Hexagonal Au3Ni2In from first principles

Au3Ni2In was built from Au3Ag2In (P-6m2; itself made from Ag by substitution) by replacing Ag by Ni.

How was it computed?
PBEsol: plane-wave DFT, gave the structure
PET-OMat-S: machine-learned potential, relaxed for itself
r2SCAN: meta-GGA DFT, relaxed for itself

Computing times, on virtual CPUs of a shared Intel Xeon server
Method | k-points | One run
PBEsol | 15×15×3 | 89 s on 1 CPU
r2SCAN | 15×15×3 | 58 s on 1 CPU
PET-OMat-S | n/a | under 1 s on 1 CPU
PBEsol+DMFT (w2dynamics) | 20×20×4 | not given
One run is the wall time to compute the 6-atom cell from scratch, at fixed geometry with those k-points, plus any analysis of its bands, orbitals and charges, which differs between methods. DMFT's k-points and times are for primitive cells, which can have fewer atoms, and one run covers its bands and all the iterations of its loop.

A machine-learned potential finds that this structure, once disturbed, distorts and gains at least 30 meV per atom. PBEsol: This metal's shear constants change too much with the k-mesh or smearing to give. The properties listed below are for a state with no moment on Ni. The density of states is a broadened average over interpolated bands, and can be 20% or more from the value at the Fermi level itself.

Where are the atoms?
data_Au3Ni2In
_symmetry_space_group_name_H-M 'P-6m2'
_symmetry_Int_Tables_number 187
_cell_length_a 2.881
_cell_length_b 2.881
_cell_length_c 12.936
_cell_angle_alpha 90
_cell_angle_beta 90
_cell_angle_gamma 120
loop_
_atom_site_label
_atom_site_fract_x
_atom_site_fract_y
_atom_site_fract_z
Ni1 0.3333 0.6667 0.3437
In1 0.6667 0.3333 0.5
Au1 0.3333 0.6667 0
Au2 0.6667 0.3333 0.185

What does the calculation predict?
Property | Method and value
Formation energy (eV/atom) | PBEsol gives 0.107, PET-OMat-S gives 0.107, r2SCAN gives 0.130
Volume per atom (Å³) | PBEsol gives 15.50, PET-OMat-S gives 16.34, r2SCAN gives 15.89
Bulk modulus (GPa) | PBEsol gives 159, PET-OMat-S gives 125, r2SCAN gives 144
Density of states at E_F (states/eV per atom) | PBEsol gives 0.62, r2SCAN gives 0.58

It has no band gap in PBEsol, and the states at the Fermi level are mainly Ni d. Dynamical mean-field theory (PBEsol+DMFT in w2dynamics; U = 8.5 eV and J = 0.93 eV on Ni d) describes the paramagnet at 600 K. Such results depend on U and J. The paramagnet is a Fermi liquid. It has a mass enhancement of 1.7 and no large unscreened d moment.

What is known of its stability?
At 0 K, PBEsol finds no imaginary vibration at the zone centre, though PET-OMat-S finds it unstable, with imaginary vibration in a supercell of 24 atoms (down to 61i cm⁻¹). In PBEsol it is unstable against its elements.